Crystal record: ScNbZn4 (P-6m2)

This crystal was derived from ScNbCd4 (P-6m2; itself made from TiZn2 by substitution) by replacing Cd by Zn.

Structure relaxed by PBEsol in the program VASP. Relaxed separately: the machine-learned potential PET-MAD-S 1.6, r2SCAN (our DFT code) and rVV10 (our DFT code).

Computing times, on virtual CPUs of a shared Intel Xeon (Granite Rapids) server
Method | k-points | One run
PBEsol (VASP) | 7×7×4 | not given
rVV10 (our DFT code) | 7×7×4 | 42 s on 1 CPU
r2SCAN (our DFT code) | 7×7×4 | 71 s on 1 CPU
PET-MAD-S 1.6 | n/a | under 1 s on 1 CPU
One run is the wall time to compute the 12-atom cell from scratch, at fixed geometry with those k-points, plus any analysis of its bands, orbitals and charges, which differs between methods.

The density of states is a broadened average over interpolated bands, and can be 20% or more from the value at the Fermi level itself.

The crystal is hexagonal (P-6m2). Its primitive cell in fractional coordinates:
a, b, c = 5.113, 5.113, 8.15 Å; α, β, γ = 90°, 90°, 120°
Sc 0 0 0.8067
Sc 0 0 0.1933
Nb 0.6667 0.3333 0.3326
Nb 0.6667 0.3333 0.6674
Zn 0.3333 0.6667 0.7497
Zn 0.3333 0.6667 0.2503
Zn 0.9874 0.4937 0
Zn 0.1627 0.3254 0.5
Zn 0.1627 0.8373 0.5
Zn 0.5063 0.4937 0
Zn 0.5063 0.0126 0
Zn 0.6746 0.8373 0.5

At 0 K, PET-MAD-S 1.6 finds no imaginary vibration in a supercell of 48 atoms.

Property | Method and value
Formation energy (eV/atom) | PBEsol gives −0.224, PET-MAD-S 1.6 gives −0.287, r2SCAN gives −0.257, rVV10 gives −0.197
Volume per atom (Å³) | PBEsol gives 15.38, PET-MAD-S 1.6 gives 15.56, r2SCAN gives 15.68, rVV10 gives 16.24
Bulk modulus (GPa) | PET-MAD-S 1.6 gives 102
Density of states within 0.4 eV of E_F (states/eV per atom) | PBEsol gives 0.79, r2SCAN gives 0.72, rVV10 gives 0.82

It has no band gap in PBEsol, and the states at the Fermi level are mainly Nb d and Sc d.